Relaxed structures: NaBiO3

Hydrostatic pressure was applied to NaBiO3. The atoms and the lattice relaxed at each pressure.

NaBiO3 (R-3), relaxed in PBEsol (SIESTA):
{"group": "R-3", "cell": {"a": 5.684, "c": 15.944}, "sites": [["Bi", "6c", 0, 0, 0.3447], ["Na", "6c", 0, 0, 0.1371], ["O", "18f", 0.0205, 0.3897, 0.9232]]}

NaBiO3 (R-3), at 1.5 GPa, relaxed in PBE (VASP):
{"group": "R-3", "cell": {"a": 5.646, "c": 15.996}, "sites": [["Bi", "6c", 0, 0, 0.3435], ["Na", "6c", 0, 0, 0.1378], ["O", "18f", 0.0174, 0.3872, 0.9245]]}

NaBiO3 (R-3), at 1.5 GPa, relaxed in PBEsol (SIESTA):
{"group": "R-3", "cell": {"a": 5.66, "c": 15.653}, "sites": [["Bi", "6c", 0, 0, 0.3456], ["Na", "6c", 0, 0, 0.1369], ["O", "18f", 0.0215, 0.389, 0.922]]}

NaBiO3 (R-3), at 3 GPa, relaxed in PBE (VASP):
{"group": "R-3", "cell": {"a": 5.622, "c": 15.75}, "sites": [["Bi", "6c", 0, 0, 0.3442], ["Na", "6c", 0, 0, 0.1378], ["O", "18f", 0.0182, 0.3866, 0.9236]]}

NaBiO3 (R-3), at 3 GPa, relaxed in PBEsol (SIESTA):
{"group": "R-3", "cell": {"a": 5.639, "c": 15.393}, "sites": [["Bi", "6c", 0, 0, 0.3464], ["Na", "6c", 0, 0, 0.1365], ["O", "18f", 0.0223, 0.3885, 0.921]]}

NaBiO3 (R-3), at 4.5 GPa, relaxed in PBE (VASP):
{"group": "R-3", "cell": {"a": 5.601, "c": 15.531}, "sites": [["Bi", "6c", 0, 0, 0.3449], ["Na", "6c", 0, 0, 0.1377], ["O", "18f", 0.0189, 0.6329, 0.9228]]}

NaBiO3 (R-3), at 4.5 GPa, relaxed in PBEsol (SIESTA):
{"group": "R-3", "cell": {"a": 5.622, "c": 15.153}, "sites": [["Bi", "6c", 0, 0, 0.3472], ["Na", "6c", 0, 0, 0.1359], ["O", "18f", 0.0231, 0.6349, 0.9201]]}

NaBiO3 (R-3), at 6 GPa, relaxed in PBE (VASP):
{"group": "R-3", "cell": {"a": 5.583, "c": 15.325}, "sites": [["Bi", "6c", 0, 0, 0.3455], ["Na", "6c", 0, 0, 0.1374], ["O", "18f", 0.0196, 0.6339, 0.922]]}

NaBiO3 (R-3), at 6 GPa, relaxed in PBEsol (SIESTA):
{"group": "R-3", "cell": {"a": 5.607, "c": 14.931}, "sites": [["Bi", "6c", 0, 0, 0.3478], ["Na", "6c", 0, 0, 0.1352], ["O", "18f", 0.0238, 0.6359, 0.9192]]}
